TaWCr2P4 (Amm2)

This crystal was modelled from TaWMo2P4 (Amm2; itself made from MoP by substitution) by replacing Mo by Cr.

The geometry is from r2SCAN (VASP, 450 eV cutoff) under symmetry constraints. Values from PBEsol (GPAW), the machine-learned potential PET-OMat-S and AM05 (VASP) follow a separate relaxation.

Computing times, on virtual CPUs of a shared Intel Xeon server
Method | k-points | One run
r2SCAN (VASP) | 11×6×6 | not given
r2SCAN (GPAW) | 11×6×6 | 4.8 min on 8 CPUs
PBEsol (GPAW) | 11×6×6 | 2.8 min on 4 CPUs
AM05 (VASP) | 11×6×6 | not given
revTPSS (VASP) | 11×6×6 | not given
PET-OMat-S | n/a | under 1 s on 1 CPU
One run is the wall time to compute the 8-atom cell from scratch, at fixed geometry with those k-points, plus any analysis of its bands, orbitals and charges, which differs between methods.

The properties listed below are for a state with no moment on Cr. The formation energy's elemental references include orthorhombic P. The density of states is a broadened average over interpolated bands, and can be 20% or more from the value at the Fermi level itself.

Property | r2SCAN | PBEsol | PET-OMat-S | AM05
Formation energy (eV/atom) | −0.486 | −0.633 | −0.523 | −0.628
Volume per atom (Å³) | 13.70 | 13.49 | 13.81 | 13.34
Bulk modulus (GPa) | n/a | n/a | 198 | n/a
Density of states at E_F (states/eV per atom) | 0.38 | 0.44 | n/a | 0.45

It has no band gap in r2SCAN.

At 0 K, PET-OMat-S finds no imaginary vibration in a supercell of 16 atoms.

The crystal is orthorhombic (Amm2). Its primitive cell in POSCAR format:
TaWCr2P4
1.0
3.164 0 0
0 3.1305 5.5323
0 -3.1305 5.5323
P Cr Ta W
4 2 1 1
Direct
0 0.0732 0.5774
0.5 0.848 0.336
0 0.5774 0.0732
0.5 0.336 0.848
0.5 0.7519 0.7519
0.5 0.2521 0.2521
0 0.497 0.497
0 0.9976 0.9976